Relaxed structures: Pt

Biaxial strain was applied to pure Pt in the (111) plane. Positive strain is tensile. The atoms and the rest of the lattice relaxed, so that the only stress is the imposed one.

Pt (Fm-3m), -1.2% biaxial strain in the (111) plane, relaxed in LDA (VASP):
{"group": "R-3m", "cell": {"a": 2.726, "c": 6.859}, "sites": [["Pt", "3a", 0, 0, 0]]}

Pt (Fm-3m), +1.2% biaxial strain in the (111) plane, relaxed in LDA (VASP):
{"group": "R-3m", "cell": {"a": 2.792, "c": 6.663}, "sites": [["Pt", "3a", 0, 0, 0]]}

Pt (Fm-3m), +2.4% biaxial strain in the (111) plane, relaxed in LDA (VASP):
{"group": "R-3m", "cell": {"a": 2.825, "c": 6.576}, "sites": [["Pt", "3a", 0, 0, 0]]}

Pt (Fm-3m), +2.4% biaxial strain in the (111) plane, other dimensions held, relaxed in LDA (VASP):
{"group": "R-3m", "cell": {"a": 2.825, "c": 6.758}, "sites": [["Pt", "3a", 0, 0, 0]]}
